Computed properties of Ru2PdIrSi2 (P-6m2)

Ru2PdIrSi2 was derived from Ru2PdNiSi2 (P-6m2; itself made from Ni2Si by substitution) by replacing Ni by Ir.

Method
The geometry is from PBE (our DFT code, 420 eV cutoff) under symmetry constraints. Single-point runs followed with SCAN (VASP). Values from the machine-learned potential MACE-MPA-0 follow a separate relaxation.

Computing times, on virtual CPUs of a shared Intel Xeon (Granite Rapids) server
Method | k-points | One run
PBE (our DFT code) | 11×11×7 | 70 s on 1 CPU
SCAN (VASP) | 11×11×7 | not given
MACE-MPA-0 | n/a | under 1 s on 1 CPU
One run is the wall time to compute the 6-atom cell from scratch, at fixed geometry with those k-points, plus any analysis of its bands, orbitals and charges, which differs between methods.

A machine-learned potential finds that this structure, once disturbed, distorts and gains at least 169 meV per atom. The density of states is a broadened average over interpolated bands, and can be 20% or more from the value at the Fermi level itself.

Properties
Method | Formation energy (eV/atom) | Volume per atom (Å³) | Density of states at E_F (states/eV per atom)
PBE | −0.277 | 13.75 | 0.92
MACE-MPA-0 | −0.334 | 13.56 | n/a
SCAN | n/a | n/a | 0.77

It has no band gap in PBE, and the states at the Fermi level are mainly Ru d.

Stability
At 0 K, MACE-MPA-0 finds it unstable against strain.

Structure
The crystal is hexagonal (P-6m2). Its primitive cell in POSCAR format:
Ru2PdIrSi2
1.0
4.1597 0 0
-2.0798 3.6024 0
0 0 5.5069
Si Ir Ru Pd
2 1 2 1
Direct
0.3333 0.6667 0
0 0 0.5
0 0 0
0.6667 0.3333 0.247
0.6667 0.3333 0.753
0.3333 0.6667 0.5